Hexagonal CsK2Co2F9 from first principles

The starting structure is that of Cs3Al2F9 (P63/mmc), with Al replaced by Co, and the Cs on one of its sites replaced by K.

Method
VASP relaxed the atoms and the lattice in PBE+U, with PBE PAW potentials (F, K_sv, Co, Cs_sv), a 520 eV cutoff, Gaussian smearing of 0.05 eV, U = 3.32 eV on Co d and 4×4×2 k-points along the computed cell's own vectors. r2SCAN was run once at that geometry, with no U, from the same starting spins. The spins are collinear and spin–orbit coupling is left out, so no moment has an orbital part. An atom's moment is the part within a sphere round it, so the atoms' moments needn't add up to the cell's. In a test, such moments on V to Ni lay typically 0.2 to 0.4 μB from measured ordered moments. In a test, a search of spin orders like the one below ended with antiparallel spins for three in four known antiferromagnets, and with parallel ones for seven in eight ferromagnets.

Computing times, on virtual CPUs of a shared Intel Xeon server
Method | k-points | Work | Runs | Total CPU time
PBE+U (VASP) | 4×4×2 | 1 cell of 28 atoms, relaxed | 11 | 7.5 h
r2SCAN (VASP) | 4×4×2 | 1 cell of 28 atoms, fixed geometry | 1 | 1.9 h
A total includes any relaxation, mostly from another method's geometry, and further runs for band edges, spin states, other properties or references, whose cells and meshes can differ.

The PBE+U formation energy is against the pure elements, each relaxed by the same method but with no U on Co. It includes the fitted corrections of Wang et al. (2021) that the Materials Project uses: −0.462 eV for each F and −1.638 eV for each Co. In a test on known compounds, such values lay typically 0.05 eV per atom from measured enthalpies, and over 0.18 in one case of ten. It doesn't show whether the crystal is stable against other compounds.

Structure
The crystal is hexagonal, P63/mmc (No. 194), with a = 6.172 Å, c = 14.377 Å. These and the sites are of the conventional cell, and the computed one has 28 atoms.

Element | Site | Position | Spin moment in PBE+U (μB) | Spin moment in r2SCAN (μB)
F | 6h | 0.1393, 0.2786, 1/4 | 0.13 | 0.14
F | 12k | 0.3063, 0.1531, 0.0897 | 0.16 | 0.18
K | 4f | 1/3, 2/3, 0.0576 | 0.00 | 0.00
Co | 4e | 0, 0, 0.1512 | 3.23 | 3.20
Cs | 2d | 2/3, 1/3, 1/4 | 0.00 | 0.00

Results
Property | Method and value
Net spin moment of the 28-atom cell | PBE+U gives 16.00 μB, r2SCAN gives 16.00 μB
Formation energy | PBE+U gives −2.608 eV/atom
Volume | PBE+U gives 16.94 Å³ per atom

In PBE+U the state given has parallel spins, and a gap at the computed k-points. Its spins started with sizes of 4 μB on Co. The crystal was first relaxed from a start with parallel spins, and two other patterns of signs were then tried at that geometry. The first state is the one given. The nearest other had antiparallel spins that cancel, and lay within 1 meV per atom of Co of it, above or below. So small a difference leaves the true order open. The same was done from low starting moments on Co, which ended 68 meV per atom higher, with no moment on Co. The relaxation kept the symmetry of the atoms and their starting spins. Any distortions of under 0.02 Å were then averaged out.